Relaxed structures: CaBi2O4

Superlattices of CaBi2O4 and CaSb2O4 were built with (001) interfaces. Each has n planes of Bi and then n of Sb, and n was varied. Indices refer to the conventional cell of the ordered crystal (C2/m). Each stands free: its atoms and lattice relaxed, so the two kinds of layer share one in-plane lattice. The two pure crystals are given unstrained, in the same structure.

CaBiSbO4 (Cm), 1 + 1 superlattice, relaxed in PBEsol (VASP):
{"group": "Cm", "cell": {"a": 11.1, "b": 3.498, "c": 6.48, "beta": 113.77}, "sites": [["Bi", "2a", 0.294, 0.5, 0.2753], ["Ca", "2a", 0.0032, 0, 0.9963], ["O", "2a", 0.1313, 0.5, 0.9578], ["O", "2a", 0.1899, 0, 0.3381], ["O", "2a", 0.3065, 0.5, 0.6778], ["O", "2a", 0.3639, 0, 0.0327], ["Sb", "2a", 0.2112, 0, 0.7221]]}

CaBiSbO4 (Cm), 1 + 1 superlattice, relaxed in LDA (GPAW):
{"group": "Cm", "cell": {"a": 10.895, "b": 3.47, "c": 6.394, "beta": 114.17}, "sites": [["Bi", "2a", 0.2975, 0.5, 0.2792], ["Ca", "2a", 0.003, 0, 0.9958], ["O", "2a", 0.1325, 0.5, 0.9603], ["O", "2a", 0.1925, 0, 0.3388], ["O", "2a", 0.3031, 0.5, 0.6761], ["O", "2a", 0.3632, 0, 0.0301], ["Sb", "2a", 0.2083, 0, 0.7197]]}

CaSb2O4 (C2/m), relaxed in PBEsol (VASP):
{"group": "C2/m", "cell": {"a": 11.003, "b": 3.48, "c": 6.393, "beta": 113.42}, "sites": [["Ca", "2a", 0, 0, 0], ["O", "4i", 0.1369, 0.5, 0.9752], ["O", "4i", 0.1978, 0, 0.3347], ["Sb", "4i", 0.2091, 0, 0.7213]]}
